Computed properties of La3Y3Bi3Te2Se (Cm)

La3Y3Bi3Te2Se was modelled from LaYBiTe (R3m) by replacing 33.3% of the Te by Se in an ordered pattern.

r2SCAN: meta-GGA DFT (our DFT code), gave the structure
HSE06: hybrid DFT (our DFT code), relaxed for itself
PBEsol: plane-wave DFT (our DFT code), relaxed for itself

Computing times, on virtual CPUs of a shared AMD EPYC server
Method | k-points | One run
r2SCAN (our DFT code) | 4×5×5 | 3.2 min on 1 CPU
PBEsol (our DFT code) | 4×5×5 | 2 min on 1 CPU
r2SCAN+D3(BJ)-ATM (our DFT code) | 4×5×5 | 94 s on 2 CPUs
HSE06 (our DFT code) | 4×5×5 | 2.1 min on 8 CPUs
One run is the wall time to compute the 12-atom cell from scratch, at fixed geometry with those k-points, plus any analysis of its bands, orbitals and charges, which differs between methods.

HSE06 tends to make a metal's bands too wide and its moments too large, so a GGA is often nearer to measurement. The density of states is a broadened average over interpolated bands, and can be 20% or more from the value at the Fermi level itself.

Property | r2SCAN | HSE06 | PBEsol
Formation energy (eV/atom) | −1.533 | −1.520 | −1.327
Volume per atom (Å³) | 32.00 | 31.58 | 30.62
Bulk modulus (GPa) | n/a | n/a | 62
Density of states within 0.4 eV of E_F (states/eV per atom) | 0.47 | 0.39 | 0.47
Shear modulus (GPa) | n/a | n/a | 32
Debye temperature from elasticity (K) | n/a | n/a | 221

It has no band gap in r2SCAN, and the states at the Fermi level are mainly La d and Y d. It has none in HSE06 either. PBEsol in the program GPAW has no result, as it didn't converge within the allowed steps.

At 0 K, r2SCAN finds no imaginary vibration at the zone centre. Its r2SCAN energy of mixing from LaYBiTe and LaYBiSe in the R3m structure is +7 meV/atom.

{"space_group": "Cm (No. 8)", "abc_angstrom": [7.804, 13.471, 7.753], "angles": [90, 109.57, 90], "sites": [["Y", "4b", 0.009, 0.1598, 0.505], ["Y", "2a", 0.4858, 0, 0.5001], ["Se", "2a", 0.2443, 0, 0.7333], ["Te", "4b", 0.2443, 0.3345, 0.7328], ["La", "2a", 0.0097, 0, 0.9993], ["La", "4b", 0.4926, 0.1618, 0.9936], ["Bi", "4b", 0.2551, 0.1714, 0.2634], ["Bi", "2a", 0.7534, 0, 0.2633]]}